Relaxed structures: Nb2O3Se

The amount of Ta in strained Nb2O3Se was varied, by putting it in place of one Nb atom (3-fold site) in cells of 24 and 12 atoms. In each cell the atoms and the lattice normal to the strained plane relaxed.

Nb2O3Se (P3m1), under -3% of biaxial strain in the (0001) plane (on the ordered crystal's own axes), relaxed in PBE+D3(BJ) (VASP):
{"group": "P3m1", "cell": {"a": 2.973, "c": 10.592}, "sites": [["Nb", "1a", 0, 0, 0.2098], ["Nb", "1a", 0, 0, 0.7645], ["O", "1b", "1/3", "2/3", 0.1066], ["O", "1c", "2/3", "1/3", 0.6516], ["O", "1c", "2/3", "1/3", 0.8751], ["Se", "1b", "1/3", "2/3", 0.3923]]}

Ta substituting for Nb (3-fold site) in Nb2O3Se (P3m1), under -3% of biaxial strain in the (0001) plane (on the ordered crystal's own axes), 12.5% Ta, relaxed in PBE+D3(BJ) (VASP) (doubtful: the cells may differ in a second way, such as a distortion that only some of them made, so their differences needn't come from the stated change):
{"group": "P3m1", "cell": {"a": 5.945, "c": 10.613}, "sites": [["Nb", "1a", 0, 0, 0.7629], ["Nb", "3d", 0.5001, 0.0002, 0.764], ["Nb", "3d", 0.5015, 0.003, 0.2197], ["O", "1b", "1/3", "2/3", 0.6503], ["O", "1b", "1/3", "2/3", 0.8739], ["O", "1c", "2/3", "1/3", 0.1105], ["O", "3d", 0.1694, 0.3387, 0.1047], ["O", "3d", 0.3319, 0.1659, 0.8744], ["O", "3d", 0.3339, 0.1669, 0.6511], ["Se", "1c", "2/3", "1/3", 0.3961], ["Se", "3d", 0.1627, 0.3254, 0.3947], ["Ta", "1a", 0, 0, 0.1803]]}

Ta substituting for Nb (3-fold site) in Nb2O3Se (P3m1), under -3% of biaxial strain in the (0001) plane (on the ordered crystal's own axes), 25% Ta, relaxed in PBE+D3(BJ) (VASP):
12
Lattice="-2.9727 0 0 1.4863 -2.5744 0 0 0 21.226" pbc="T T T"
O 0 -1.716 1.12
Ta 0 0 2.24
Se 0 -1.716 4.199
O -1.486 -0.858 6.924
Nb 0 0 8.122
O -1.486 -0.858 9.293
O 0 -1.716 11.743
Nb 0 0 12.837
Se 0 -1.716 14.77
O -1.486 -0.858 17.515
Nb 0 0 18.71
O -1.486 -0.858 19.883
